Relaxed structures: InAl5N6

In InAl5N6, every Al atom was replaced by B or Ga. Each began in the structure of InAl5N6, and the atoms and the lattice relaxed within its symmetry.

InB5N6 (Cm), relaxed in r2SCAN (VASP):
{"group": "Cm", "cell": {"a": 9.299, "b": 2.609, "c": 8.16, "beta": 107.52}, "sites": [["B", "2a", 0.0491, 0.5, 0.1413], ["B", "2a", 0.1128, 0.5, 0.6255], ["B", "2a", 0.2265, 0, 0.424], ["B", "2a", 0.2446, 0, 0.0358], ["B", "2a", 0.4284, 0.5, 0.3299], ["In", "2a", 0.4077, 0.5, 0.8011], ["N", "2a", 0.0618, 0, 0.2598], ["N", "2a", 0.0757, 0, 0.6826], ["N", "2a", 0.1747, 0.5, 0.0545], ["N", "2a", 0.2221, 0.5, 0.5284], ["N", "2a", 0.3662, 0, 0.3596], ["N", "2a", 0.3905, 0, 0.9976]]}

InB5N6 (Cm), relaxed in PBEsol (VASP):
{"group": "Cm", "cell": {"a": 9.291, "b": 2.61, "c": 8.114, "beta": 107.94}, "sites": [["B", "2a", 0.0491, 0.5, 0.1412], ["B", "2a", 0.1122, 0.5, 0.6253], ["B", "2a", 0.2258, 0, 0.4232], ["B", "2a", 0.2446, 0, 0.0362], ["B", "2a", 0.4289, 0.5, 0.3304], ["In", "2a", 0.4071, 0.5, 0.8002], ["N", "2a", 0.0628, 0, 0.2605], ["N", "2a", 0.0754, 0, 0.6826], ["N", "2a", 0.1748, 0.5, 0.0549], ["N", "2a", 0.2223, 0.5, 0.5283], ["N", "2a", 0.3662, 0, 0.3595], ["N", "2a", 0.3907, 0, 0.9977]]}

InGa5N6 (Cm), relaxed in r2SCAN (VASP):
{"group": "Cm", "cell": {"a": 11.979, "b": 3.242, "c": 7.737, "beta": 105.23}, "sites": [["Ga", "2a", 0.0572, 0.5, 0.1152], ["Ga", "2a", 0.1142, 0.5, 0.7177], ["Ga", "2a", 0.2201, 0, 0.4387], ["Ga", "2a", 0.2754, 0, 0.0616], ["Ga", "2a", 0.4459, 0.5, 0.384], ["In", "2a", 0.3906, 0.5, 0.7782], ["N", "2a", 0.0235, 0, 0.6416], ["N", "2a", 0.0712, 0, 0.2609], ["N", "2a", 0.1796, 0.5, 0.9834], ["N", "2a", 0.2295, 0.5, 0.5816], ["N", "2a", 0.3483, 0, 0.3216], ["N", "2a", 0.4045, 0, 0.9554]]}

InGa5N6 (Cm), held on the lattice of InAl5N6, relaxed in r2SCAN (VASP):
{"group": "Cm", "cell": {"a": 11.63, "b": 3.167, "c": 7.532, "beta": 104.79}, "sites": [["Ga", "2a", 0.0577, 0.5, 0.1157], ["Ga", "2a", 0.1139, 0.5, 0.7184], ["Ga", "2a", 0.2202, 0, 0.4394], ["Ga", "2a", 0.2744, 0, 0.0622], ["Ga", "2a", 0.4456, 0.5, 0.3834], ["In", "2a", 0.3904, 0.5, 0.7783], ["N", "2a", 0.0238, 0, 0.6404], ["N", "2a", 0.0718, 0, 0.2606], ["N", "2a", 0.1795, 0.5, 0.9824], ["N", "2a", 0.2297, 0.5, 0.5811], ["N", "2a", 0.3486, 0, 0.3216], ["N", "2a", 0.4046, 0, 0.9565]]}

InGa5N6 (Cm), held on the lattice of InAl5N6, relaxed in PBEsol (VASP):
{"group": "Cm", "cell": {"a": 11.641, "b": 3.172, "c": 7.538, "beta": 104.78}, "sites": [["Ga", "2a", 0.0575, 0.5, 0.1154], ["Ga", "2a", 0.1139, 0.5, 0.7188], ["Ga", "2a", 0.2202, 0, 0.4393], ["Ga", "2a", 0.2744, 0, 0.0623], ["Ga", "2a", 0.4457, 0.5, 0.3836], ["In", "2a", 0.3903, 0.5, 0.778], ["N", "2a", 0.024, 0, 0.6407], ["N", "2a", 0.0717, 0, 0.2604], ["N", "2a", 0.1796, 0.5, 0.9828], ["N", "2a", 0.2295, 0.5, 0.5809], ["N", "2a", 0.3487, 0, 0.3217], ["N", "2a", 0.4045, 0, 0.9562]]}
